Cubic Sn2BiTaO6 from first principles

Sn2BiTaO6 was derived from Pb2BiTaO6 (Fm-3m; itself made from ScPb2TaO6 by substitution) by replacing Pb by Sn.

We optimised the atoms and lattice with plane-wave PBE in Quantum ESPRESSO, keeping the symmetry. We then ran the hybrid HSE06@PBE (GPAW) and r2SCAN (VASP) on the result. For comparison we relaxed it with the machine-learned potential SevenNet-l3i5.

Computing times, on virtual CPUs of a shared server
Method | k-points | One run
PBE (Quantum ESPRESSO) | 5×5×5 | 3.5 min on 2 CPUs
r2SCAN (VASP) | 5×5×5 | not given
HSE06@PBE (GPAW) | 3×3×3 | not given
SevenNet-l3i5 | n/a | under 1 s on 1 CPU
One run is the wall time to compute the 10-atom cell from scratch, at fixed geometry with those k-points, plus any analysis of its bands, orbitals and charges, which differs between methods.

A machine-learned potential finds that this structure, once disturbed, distorts and gains at least 251 meV per atom. Spin-orbit coupling is left out of the properties listed below, though the crystal holds Bi.

The crystal is cubic (Fm-3m). Its primitive cell in POSCAR format:
Sn2BiTaO6
1.0
0 4.2835 4.2835
4.2835 0 4.2835
4.2835 4.2835 0
O Ta Sn Bi
6 1 2 1
Direct
0.2685 0.2685 0.7315
0.7315 0.7315 0.2685
0.7315 0.2685 0.7315
0.2685 0.7315 0.2685
0.2685 0.7315 0.7315
0.7315 0.2685 0.2685
0.5 0.5 0.5
0.25 0.25 0.25
0.75 0.75 0.75
0 0 0

Ta has 6 O at 1.98 Å; Bi has 6 O at 2.30 Å.

At 0 K, SevenNet-l3i5 finds it unstable, with imaginary vibration at the zone centre (down to 220i cm⁻¹).

Property | PBE | HSE06@PBE | SevenNet-l3i5 | r2SCAN
Band gap (eV) | 0.45 | 1.33 | n/a | 0.65
Formation energy (eV/atom) | −1.468 | n/a | −1.517 | n/a
Volume per atom (Å³) | 15.72 | n/a | 15.61 | n/a

In PBE the gap is indirect; the valence edge is mainly O p and Bi s; the conduction edge is mainly Sn p. In GPAW, PBE gives a band gap of 0.35 eV.